LiNaAlGaS4 (I-4)

This crystal was modelled from LiAgAl2S4 (I-4) by replacing Ag by Na, then replacing 50% of the Al by Ga in an ordered pattern.

How was it computed?
Our DFT code relaxed the cell in HSE06, with our DFT code's soft PAW datasets, plane waves to 420 eV, Gaussian smearing of 0.02 eV. That geometry also served for G0W0@r2SCAN (VASP). A copy was also relaxed with r2SCAN (our DFT code).

Computing times, on virtual CPUs of a shared AMD EPYC server
Method | k-points | One run
HSE06 (our DFT code) | 6×6×6 | 69 s on 4 CPUs
r2SCAN (our DFT code) | 6×6×6 | 56 s on 1 CPU
revTPSS (VASP) | 6×6×6 | not given
TM (VASP) | 6×6×6 | not given
PBE0 (our DFT code) | 3×3×3 | 46 s on 1 CPU
G0W0@r2SCAN (VASP) | 4×4×4 | not given
evGW@r2SCAN (VASP) | 3×3×3 | not given
One run is the wall time to compute the 8-atom cell from scratch, at fixed geometry with those k-points, plus any analysis of its bands, orbitals and charges, which differs between methods. Semilocal runs correct the energies, forces and stresses of PBE0 (our DFT code) for a coarse k-mesh, and a single run's time leaves them out.

The G0W0@r2SCAN gap is rough, as its basis and k-mesh aren't fully converged. The formation energy's elemental references include the S8 molecule.

Where are the atoms?
data_LiNaAlGaS4
_symmetry_space_group_name_H-M 'I-4'
_symmetry_Int_Tables_number 82
_cell_length_a 5.937
_cell_length_b 5.937
_cell_length_c 9.814
_cell_angle_alpha 90
_cell_angle_beta 90
_cell_angle_gamma 90
loop_
_atom_site_label
_atom_site_fract_x
_atom_site_fract_y
_atom_site_fract_z
Li1 0 0 0
Ga1 0 0 0.5
Al1 0 0.5 0.25
S1 0.2028 0.264 0.3813
Na1 0.5 0 0.25

Na has 4 S at 2.69 Å; Li has 4 S at 2.54 Å; Al has 4 S at 2.25 Å.

What does the calculation predict?
Property | HSE06 | G0W0@r2SCAN | r2SCAN
Band gap (eV) | 4.39 | 5.19 | 3.84
Formation energy (eV/atom) | −1.239 | n/a | −1.304
Volume per atom (Å³) | 21.62 | n/a | 21.52
Harmonic-mean electron mass (m_e) | n/a | n/a | 0.389
Harmonic-mean hole mass (m_e) | n/a | n/a | 0.74

In HSE06 the gap is direct. evGW@r2SCAN tends to overestimate gaps. The self-consistent evGW@r2SCAN in the program VASP gives a band gap of 5.79 eV.

What is known of its stability?
At 0 K, HSE06 finds no imaginary vibration at the zone centre.